Relaxed structures: CoNi2InSb

In CoNi2InSb, every Co atom was replaced by Cu or Ag. Each began in the structure of CoNi2InSb, and the atoms and the lattice relaxed within its symmetry.

CoNi2InSb (P3m1), relaxed in LDA (VASP):
{"group": "P3m1", "cell": {"a": 4.069, "c": 5.117}, "sites": [["Co", "1b", "1/3", "2/3", 0.7374], ["In", "1a", 0, 0, 0.9967], ["Ni", "1a", 0, 0, 0.4875], ["Ni", "1b", "1/3", "2/3", 0.2467], ["Sb", "1c", "2/3", "1/3", 0.5316]]}

CoNi2InSb (P3m1), relaxed in MS-PBEl (VASP):
{"group": "P3m1", "cell": {"a": 4.114, "c": 5.198}, "sites": [["Co", "1b", "1/3", "2/3", 0.7343], ["In", "1a", 0, 0, 0.9967], ["Ni", "1a", 0, 0, 0.4879], ["Ni", "1b", "1/3", "2/3", 0.25], ["Sb", "1c", "2/3", "1/3", 0.5312]]}

CuNi2InSb (P3m1), relaxed in LDA (VASP):
{"group": "P3m1", "cell": {"a": 4.118, "c": 5.154}, "sites": [["Cu", "1b", "1/3", "2/3", 0.7585], ["In", "1a", 0, 0, 0.0081], ["Ni", "1a", 0, 0, 0.5181], ["Ni", "1b", "1/3", "2/3", 0.2604], ["Sb", "1c", "2/3", "1/3", 0.455]]}

CuNi2InSb (P3m1), relaxed in MS-PBEl (VASP):
{"group": "P3m1", "cell": {"a": 4.169, "c": 5.226}, "sites": [["Cu", "1b", "1/3", "2/3", 0.7598], ["In", "1a", 0, 0, 0.0078], ["Ni", "1a", 0, 0, 0.5171], ["Ni", "1b", "1/3", "2/3", 0.2611], ["Sb", "1c", "2/3", "1/3", 0.4542]]}

AgNi2InSb (P3m1), relaxed in LDA (VASP):
{"group": "P3m1", "cell": {"a": 4.178, "c": 5.36}, "sites": [["Ag", "1b", "1/3", "2/3", 0.7685], ["In", "1a", 0, 0, 0.0169], ["Ni", "1a", 0, 0, 0.515], ["Ni", "1b", "1/3", "2/3", 0.2689], ["Sb", "1c", "2/3", "1/3", 0.4307]]}

AgNi2InSb (P3m1), relaxed in MS-PBEl (VASP):
{"group": "P3m1", "cell": {"a": 4.23, "c": 5.451}, "sites": [["Ag", "1b", "1/3", "2/3", 0.7684], ["In", "1a", 0, 0, 0.0176], ["Ni", "1a", 0, 0, 0.5134], ["Ni", "1b", "1/3", "2/3", 0.2707], ["Sb", "1c", "2/3", "1/3", 0.4299]]}

AgNi2InSb (P3m1), held on the lattice of CoNi2InSb, relaxed in r2SCAN (our DFT code):
{"group": "P3m1", "cell": {"a": 4.116, "c": 5.205}, "sites": [["Ag", "1b", "1/3", "2/3", 0.7683], ["In", "1a", 0, 0, 0.0187], ["Ni", "1a", 0, 0, 0.5181], ["Ni", "1b", "1/3", "2/3", 0.2669], ["Sb", "1c", "2/3", "1/3", 0.428]]}

AgNi2InSb (P3m1), held on the lattice of CoNi2InSb, relaxed in PBEsol (our DFT code):
{"group": "P3m1", "cell": {"a": 4.103, "c": 5.169}, "sites": [["Ag", "1b", "1/3", "2/3", 0.7676], ["In", "1a", 0, 0, 0.018], ["Ni", "1a", 0, 0, 0.5178], ["Ni", "1b", "1/3", "2/3", 0.2667], ["Sb", "1c", "2/3", "1/3", 0.43]]}

AgNi2InSb (P3m1), held on the lattice of CoNi2InSb, relaxed in LDA (VASP):
{"group": "P3m1", "cell": {"a": 4.069, "c": 5.117}, "sites": [["Ag", "1b", "1/3", "2/3", 0.7673], ["In", "1a", 0, 0, 0.0179], ["Ni", "1a", 0, 0, 0.5182], ["Ni", "1b", "1/3", "2/3", 0.2657], ["Sb", "1c", "2/3", "1/3", 0.4308]]}

AgNi2InSb (P3m1), held on the lattice of CoNi2InSb, relaxed in MS-PBEl (VASP):
{"group": "P3m1", "cell": {"a": 4.114, "c": 5.196}, "sites": [["Ag", "1b", "1/3", "2/3", 0.7671], ["In", "1a", 0, 0, 0.0181], ["Ni", "1a", 0, 0, 0.5172], ["Ni", "1b", "1/3", "2/3", 0.2668], ["Sb", "1c", "2/3", "1/3", 0.4307]]}

AgNi2InSb (P3m1), held on the lattice of CoNi2InSb, relaxed in r2SCAN+rVV10 (VASP):
{"group": "P3m1", "cell": {"a": 4.106, "c": 5.192}, "sites": [["Ag", "1b", "1/3", "2/3", 0.7679], ["In", "1a", 0, 0, 0.0187], ["Ni", "1a", 0, 0, 0.5183], ["Ni", "1b", "1/3", "2/3", 0.2664], ["Sb", "1c", "2/3", "1/3", 0.4288]]}
